Computed properties of SrSiF (R-3m)

SrSiF was modelled from SrCF (C2/m) by replacing C by Si.

Method
Our DFT code relaxed the cell in r2SCAN, with our DFT code's soft PAW datasets, plane waves to 500 eV, Gaussian smearing of 0.02 eV. That geometry also served for the hybrid HSE06 (VASP) and RPA@r2SCAN (VASP). A copy was also relaxed with PBEsol (our DFT code).

Computing times, on virtual CPUs of a shared AMD EPYC server
Method | k-points | One run
r2SCAN (our DFT code) | 7×7×4 | 42 s on 1 CPU
PBEsol (our DFT code) | 7×7×4 | 27 s on 1 CPU
mBJ (VASP) | 7×7×4 | not given
HSE06 (VASP) | 4×4×2 | not given
HISS (our DFT code) | 4×4×2 | 28 s on 1 CPU
RPA@r2SCAN (VASP) | n/a | not given
One run is the wall time to compute the 6-atom cell from scratch, at fixed geometry with those k-points, plus any analysis of its bands, orbitals and charges, which differs between methods. The RPA's time for a cell covers about twenty starts of its program, on the primitive cell and several k-meshes, which count as one run.

The cell's proportions changed by 35% as it relaxed. The RPA's numerical error is about 5 meV per atom in a crystal with a clear gap and 15 in one without, or at times three times that, so it doesn't resolve smaller differences. A review of the runs doubts the mean static permittivity, band gap, harmonic-mean electron mass, volume per atom, bulk modulus and formation energy from SOGGA11 (VASP), as this method may have relaxed the cell to another structure than the given one.

Structure
The crystal is trigonal (R-3m). Its primitive cell in POSCAR format:
SrSiF
1.0
3.4421 -1.9986 -0.3673
3.4421 1.9986 -0.3673
-1.3712 0 8.8991
Si F Sr
2 2 2
Direct
0.3498 0.3498 0.0494
0.6502 0.6502 0.9506
0.1975 0.1975 0.5925
0.8025 0.8025 0.4075
0.1009 0.1009 0.3028
0.8991 0.8991 0.6972

Sr has 4 F at 2.48 to 2.52 Å.

Stability
At 0 K, r2SCAN finds no imaginary vibration at the zone centre.

Properties
Property | Method and value
Band gap (eV) | r2SCAN gives 0.52, HSE06 gives 0.87, PBEsol gives 0.33
Formation energy (eV/atom) | r2SCAN gives −2.292, PBEsol gives −2.138, RPA@r2SCAN gives −2.238
Volume per atom (Å³) | r2SCAN gives 20.07, PBEsol gives 19.61
Mean static permittivity | r2SCAN gives 12.7
Bulk modulus (GPa) | PBEsol gives 65
Harmonic-mean electron mass (m_e) | r2SCAN gives 0.291, PBEsol gives 0.287

In r2SCAN the gap is indirect; the valence edge is mainly Si p and Sr s; the conduction edge is mainly Si p, Si s and Sr d. SOGGA11 in the program VASP disagrees on the volume per atom, giving 23.28 Å³.